Relaxed structures: WNbC2

In WNbC2, every W atom was replaced by Ti, V or Cr. Each began in the structure of WNbC2, and the atoms and the lattice relaxed within its symmetry.

WNbC2 (Pmm2), relaxed in optB86b-vdW (VASP):
{"group": "Pmm2", "cell": {"a": 2.868, "b": 2.977, "c": 5.174}, "sites": [["C", "1c", 0.5, 0, 0.3208], ["C", "1d", 0.5, 0.5, 0.8438], ["Nb", "1b", 0, 0.5, 0.4981], ["W", "1a", 0, 0, 0.0018]]}

WNbC2 (Pmm2), relaxed in r2SCAN+rVV10 (our DFT code):
{"group": "Pmm2", "cell": {"a": 2.849, "b": 2.971, "c": 5.16}, "sites": [["C", "1c", 0.5, 0, 0.3217], ["C", "1d", 0.5, 0.5, 0.843], ["Nb", "1b", 0, 0.5, 0.4976], ["W", "1a", 0, 0, 0.0021]]}

WNbC2 (Pmm2), relaxed in MS-PBEl (VASP):
{"group": "Pmm2", "cell": {"a": 2.856, "b": 2.971, "c": 5.161}, "sites": [["C", "1c", 0.5, 0, 0.3223], ["C", "1d", 0.5, 0.5, 0.8424], ["Nb", "1b", 0, 0.5, 0.4977], ["W", "1a", 0, 0, 0.0021]]}

TiNbC2 (Pmm2), unstable to distortion according to a learned potential, relaxed in PBEsol (our DFT code):
{"group": "Pmm2", "cell": {"a": 2.79, "b": 3.018, "c": 5.217}, "sites": [["C", "1c", 0.5, 0, 0.3339], ["C", "1d", 0.5, 0.5, 0.8328], ["Nb", "1b", 0, 0.5, 0.5019], ["Ti", "1a", 0, 0, 0.9958]]}

TiNbC2 (Pmm2), unstable to distortion according to a learned potential, relaxed in optB86b-vdW (VASP):
{"group": "Pmm2", "cell": {"a": 2.815, "b": 3.042, "c": 5.259}, "sites": [["C", "1c", 0.5, 0, 0.3318], ["C", "1d", 0.5, 0.5, 0.8348], ["Nb", "1b", 0, 0.5, 0.5023], ["Ti", "1a", 0, 0, 0.9956]]}

TiNbC2 (Pmm2), unstable to distortion according to a learned potential, relaxed in r2SCAN+rVV10 (our DFT code):
{"group": "Pmm2", "cell": {"a": 2.791, "b": 3.041, "c": 5.267}, "sites": [["C", "1c", 0.5, 0, 0.3341], ["C", "1d", 0.5, 0.5, 0.8328], ["Nb", "1b", 0, 0.5, 0.502], ["Ti", "1a", 0, 0, 0.9956]]}

TiNbC2 (Pmm2), unstable to distortion according to a learned potential, relaxed in MS-PBEl (VASP):
{"group": "Pmm2", "cell": {"a": 2.804, "b": 3.047, "c": 5.276}, "sites": [["C", "1c", 0.5, 0, 0.3353], ["C", "1d", 0.5, 0.5, 0.8318], ["Nb", "1b", 0, 0.5, 0.5025], ["Ti", "1a", 0, 0, 0.9949]]}

TiNbC2 (Pmm2), unstable to distortion according to a learned potential, relaxed in HSE06 (our DFT code):
{"group": "Pmm2", "cell": {"a": 2.774, "b": 3.032, "c": 5.256}, "sites": [["C", "1c", 0.5, 0, 0.334], ["C", "1d", 0.5, 0.5, 0.8323], ["Nb", "1b", 0, 0.5, 0.5019], ["Ti", "1a", 0, 0, 0.9962]]}

TiNbC2 (Pmm2), unstable to distortion according to a learned potential, relaxed in LDA (SIESTA):
{"group": "Pmm2", "cell": {"a": 2.782, "b": 3.002, "c": 5.195}, "sites": [["C", "1c", 0.5, 0, 0.3328], ["C", "1d", 0.5, 0.5, 0.8337], ["Nb", "1b", 0, 0.5, 0.5016], ["Ti", "1a", 0, 0, 0.9964]]}

VNbC2 (Pmm2), relaxed in PBEsol (our DFT code):
{"group": "Pmm2", "cell": {"a": 2.762, "b": 2.926, "c": 5.052}, "sites": [["C", "1c", 0.5, 0, 0.3145], ["C", "1d", 0.5, 0.5, 0.8508], ["Nb", "1b", 0, 0.5, 0.5001], ["V", "1a", 0, 0, 0.9991]]}

VNbC2 (Pmm2), relaxed in optB86b-vdW (VASP):
{"group": "Pmm2", "cell": {"a": 2.789, "b": 2.952, "c": 5.097}, "sites": [["C", "1c", 0.5, 0, 0.3132], ["C", "1d", 0.5, 0.5, 0.8518], ["Nb", "1b", 0, 0.5, 0.5006], ["V", "1a", 0, 0, 0.9989]]}

VNbC2 (Pmm2), relaxed in r2SCAN+rVV10 (our DFT code):
{"group": "Pmm2", "cell": {"a": 2.764, "b": 2.949, "c": 5.095}, "sites": [["C", "1c", 0.5, 0, 0.3148], ["C", "1d", 0.5, 0.5, 0.8504], ["Nb", "1b", 0, 0.5, 0.5011], ["V", "1a", 0, 0, 0.9981]]}

VNbC2 (Pmm2), relaxed in MS-PBEl (VASP):
{"group": "Pmm2", "cell": {"a": 2.78, "b": 2.945, "c": 5.099}, "sites": [["C", "1c", 0.5, 0, 0.3157], ["C", "1d", 0.5, 0.5, 0.8493], ["Nb", "1b", 0, 0.5, 0.5005], ["V", "1a", 0, 0, 0.9991]]}

VNbC2 (Pmm2), relaxed in HSE06 (our DFT code):
{"group": "Pmm2", "cell": {"a": 2.745, "b": 2.937, "c": 5.075}, "sites": [["C", "1c", 0.5, 0, 0.3125], ["C", "1d", 0.5, 0.5, 0.8524], ["Nb", "1b", 0, 0.5, 0.504], ["V", "1a", 0, 0, 0.9956]]}

VNbC2 (Pmm2), relaxed in LDA (SIESTA):
{"group": "Pmm2", "cell": {"a": 2.756, "b": 2.916, "c": 5.031}, "sites": [["C", "1c", 0.5, 0, 0.314], ["C", "1d", 0.5, 0.5, 0.8513], ["Nb", "1b", 0, 0.5, 0.4999], ["V", "1a", 0, 0, 0.9993]]}

CrNbC2 (Pmm2), relaxed in PBEsol (our DFT code):
{"group": "Pmm2", "cell": {"a": 2.749, "b": 2.877, "c": 4.922}, "sites": [["C", "1c", 0.5, 0, 0.307], ["C", "1d", 0.5, 0.5, 0.8577], ["Cr", "1a", 0, 0, 0.0009], ["Nb", "1b", 0, 0.5, 0.4989]]}

CrNbC2 (Pmm2), relaxed in optB86b-vdW (VASP):
{"group": "Pmm2", "cell": {"a": 2.777, "b": 2.905, "c": 4.965}, "sites": [["C", "1c", 0.5, 0, 0.3069], ["C", "1d", 0.5, 0.5, 0.8578], ["Cr", "1a", 0, 0, 0.0007], ["Nb", "1b", 0, 0.5, 0.4992]]}

CrNbC2 (Pmm2), relaxed in r2SCAN+rVV10 (our DFT code):
{"group": "Pmm2", "cell": {"a": 2.755, "b": 2.902, "c": 4.948}, "sites": [["C", "1c", 0.5, 0, 0.3082], ["C", "1d", 0.5, 0.5, 0.8569], ["Cr", "1a", 0, 0, 0.0009], ["Nb", "1b", 0, 0.5, 0.4984]]}

CrNbC2 (Pmm2), relaxed in MS-PBEl (VASP):
{"group": "Pmm2", "cell": {"a": 2.765, "b": 2.903, "c": 4.941}, "sites": [["C", "1c", 0.5, 0, 0.3093], ["C", "1d", 0.5, 0.5, 0.8569], ["Cr", "1a", 0, 0, 0.0006], ["Nb", "1b", 0, 0.5, 0.4977]]}

CrNbC2 (Pmm2), relaxed in HSE06 (our DFT code):
{"group": "Pmm2", "cell": {"a": 2.737, "b": 2.898, "c": 4.892}, "sites": [["C", "1c", 0.5, 0, 0.3066], ["C", "1d", 0.5, 0.5, 0.8606], ["Cr", "1a", 0, 0, 0.0001], ["Nb", "1b", 0, 0.5, 0.4971]]}

CrNbC2 (Pmm2), relaxed in LDA (SIESTA):
{"group": "Pmm2", "cell": {"a": 2.737, "b": 2.861, "c": 4.91}, "sites": [["C", "1c", 0.5, 0, 0.3056], ["C", "1d", 0.5, 0.5, 0.8586], ["Cr", "1a", 0, 0, 0.001], ["Nb", "1b", 0, 0.5, 0.4993]]}

TiNbC2 (Pmm2), held on the lattice of WNbC2, relaxed in r2SCAN (our DFT code):
{"group": "Pmm2", "cell": {"a": 2.852, "b": 2.977, "c": 5.17}, "sites": [["C", "1c", 0.5, 0, 0.3328], ["C", "1d", 0.5, 0.5, 0.8335], ["Nb", "1b", 0, 0.5, 0.5026], ["Ti", "1a", 0, 0, 0.9956]]}

TiNbC2 (Pmm2), held on the lattice of WNbC2, relaxed in PBEsol (our DFT code):
{"group": "Pmm2", "cell": {"a": 2.843, "b": 2.956, "c": 5.134}, "sites": [["C", "1c", 0.5, 0, 0.3326], ["C", "1d", 0.5, 0.5, 0.8334], ["Nb", "1b", 0, 0.5, 0.5022], ["Ti", "1a", 0, 0, 0.9963]]}

TiNbC2 (Pmm2), held on the lattice of WNbC2, relaxed in optB86b-vdW (VASP):
{"group": "Pmm2", "cell": {"a": 2.868, "b": 2.977, "c": 5.173}, "sites": [["C", "1c", 0.5, 0, 0.3303], ["C", "1d", 0.5, 0.5, 0.8353], ["Nb", "1b", 0, 0.5, 0.5026], ["Ti", "1a", 0, 0, 0.9962]]}

TiNbC2 (Pmm2), held on the lattice of WNbC2, relaxed in r2SCAN+rVV10 (our DFT code):
{"group": "Pmm2", "cell": {"a": 2.849, "b": 2.971, "c": 5.16}, "sites": [["C", "1c", 0.5, 0, 0.3325], ["C", "1d", 0.5, 0.5, 0.8338], ["Nb", "1b", 0, 0.5, 0.5026], ["Ti", "1a", 0, 0, 0.9957]]}

TiNbC2 (Pmm2), held on the lattice of WNbC2, relaxed in MS-PBEl (VASP):
{"group": "Pmm2", "cell": {"a": 2.856, "b": 2.971, "c": 5.161}, "sites": [["C", "1c", 0.5, 0, 0.3335], ["C", "1d", 0.5, 0.5, 0.8331], ["Nb", "1b", 0, 0.5, 0.5026], ["Ti", "1a", 0, 0, 0.9952]]}

TiNbC2 (Pmm2), held on the lattice of WNbC2, relaxed in HSE06 (our DFT code):
{"group": "Pmm2", "cell": {"a": 2.835, "b": 2.964, "c": 5.147}, "sites": [["C", "1c", 0.5, 0, 0.3324], ["C", "1d", 0.5, 0.5, 0.8337], ["Nb", "1b", 0, 0.5, 0.5028], ["Ti", "1a", 0, 0, 0.9956]]}

TiNbC2 (Pmm2), held on the lattice of WNbC2, relaxed in LDA (SIESTA):
{"group": "Pmm2", "cell": {"a": 2.833, "b": 2.944, "c": 5.12}, "sites": [["C", "1c", 0.5, 0, 0.3316], ["C", "1d", 0.5, 0.5, 0.834], ["Nb", "1b", 0, 0.5, 0.502], ["Ti", "1a", 0, 0, 0.997]]}
